Relaxed structures: CoGeO3

In CoGeO3, the spins of the Co atoms were started parallel, alternating in sign from one plane of Co to the next, or absent. The atoms, the lattice and the sizes of the moments relaxed in each state.

CoGeO3 (C2/c), spins ferromagnetic, relaxed in PBEsol (GPAW) (doubtful: two programs disagree under PBEsol):
{"group": "C2/c", "cell": {"a": 9.745, "b": 8.991, "c": 5.052, "beta": 100.63}, "sites": [["Co", "4e", 0, 0.0972, 0.25], ["Co", "4e", 0, 0.2552, 0.75], ["Ge", "8f", 0.1973, 0.4069, 0.2896], ["O", "8f", 0.1167, 0.0846, 0.6326], ["O", "8f", 0.1192, 0.252, 0.1132], ["O", "8f", 0.1347, 0.4251, 0.6044]]}

CoGeO3 (C2/c), no spin, relaxed in r2SCAN (VASP) (doubtful: two programs disagree under PBEsol):
{"group": "C2/c", "cell": {"a": 9.482, "b": 8.639, "c": 5.079, "beta": 99.36}, "sites": [["Co", "4e", 0, 0.0873, 0.25], ["Co", "4e", 0, 0.2633, 0.75], ["Ge", "8f", 0.196, 0.4026, 0.2895], ["O", "8f", 0.1112, 0.0887, 0.6224], ["O", "8f", 0.1115, 0.2449, 0.1084], ["O", "8f", 0.1324, 0.4205, 0.6098]]}

CoGeO3 (C2/c), no spin, relaxed in PBEsol (GPAW) (doubtful: two programs disagree under PBEsol):
{"group": "C2/c", "cell": {"a": 9.506, "b": 8.575, "c": 5.052, "beta": 97.5}, "sites": [["Co", "4e", 0, 0.0857, 0.25], ["Co", "4e", 0, 0.2597, 0.75], ["Ge", "8f", 0.1959, 0.4012, 0.2822], ["O", "8f", 0.1068, 0.088, 0.6145], ["O", "8f", 0.1096, 0.2386, 0.0977], ["O", "8f", 0.1295, 0.4138, 0.6125]]}
